Computed properties of SnCd3SSe3 (I4mm)

SnCd3SSe3 was built from SnGe3SSe3 (I4mm; itself made from GeSe by substitution) by replacing Ge by Cd.

r2SCAN: meta-GGA DFT (VASP), gave the structure
PBEsol: plane-wave DFT (GPAW), relaxed for itself
MACE-MPA-0: machine-learned potential, relaxed for itself

Computing times, on virtual CPUs of a shared Intel Xeon server
Method | k-points | One run
r2SCAN (VASP) | 9×9×9 | not given
PBEsol (GPAW) | 9×9×9 | 2.9 min on 6 CPUs
SCAN (GPAW) | 9×9×9 | 6 min on 8 CPUs
HSE06 (VASP) | 8×8×8 | not given
MACE-MPA-0 | n/a | under 1 s on 1 CPU
One run is the wall time to compute the 8-atom cell from scratch, at fixed geometry with those k-points, plus any analysis of its bands, orbitals and charges, which differs between methods. HSE06 (VASP) takes its exact exchange from every second k-point along each axis.

The formation energy's elemental references include the S8 molecule. Optical values are for the mean permittivity over polarisations, from direct transitions, broadened by 0.1 eV or more, and lack excitons, local fields and phonons. They have a k-mesh of their own (14×14×14), which can leave them a few per cent off. Free electrons have Gaussian fillings of 0.2 eV here, and an assumed damping of 0.1 eV. In tests on known metals, the reflectance of orange or red light was typically 5 points off, but up to 30 in coloured ones such as copper and gold. In tests on known crystals, the index and extinction at 193 nm were typically 0.1 off, and at times 0.6. The density of states is a broadened average over interpolated bands, and can be 20% or more from the value at the Fermi level itself.

data_SnCd3SSe3
_symmetry_space_group_name_H-M 'I4mm'
_symmetry_Int_Tables_number 107
_cell_length_a 5.746
_cell_length_b 5.746
_cell_length_c 11.325
_cell_angle_alpha 90
_cell_angle_beta 90
_cell_angle_gamma 90
loop_
_atom_site_label
_atom_site_fract_x
_atom_site_fract_y
_atom_site_fract_z
S1 0 0 0.7546
Cd1 0 0 0.9931
Cd2 0 0.5 0.251
Se1 0 0 0.2418
Se2 0 0.5 0.0002
Sn1 0 0 0.508

Property | r2SCAN | PBEsol | MACE-MPA-0
Formation energy (eV/atom) | −0.585 | −0.474 | −0.478
Volume per atom (Å³) | 23.37 | 22.45 | 23.89
Reflectance at 589 nm (%) | 39.7 | 39.2 | n/a
Refractive index at 589 nm | 3.48 | 3.30 | n/a
Extinction coefficient at 193 nm | 1.83 | 1.81 | n/a
Bulk modulus (GPa) | n/a | n/a | 55
Density of states at E_F (states/eV per atom) | 0.13 | 0.18 | n/a

It has no band gap in r2SCAN. It has none in HSE06 either.

At 0 K, MACE-MPA-0 finds it unstable, with imaginary vibration in a supercell of 64 atoms (down to 41i cm⁻¹).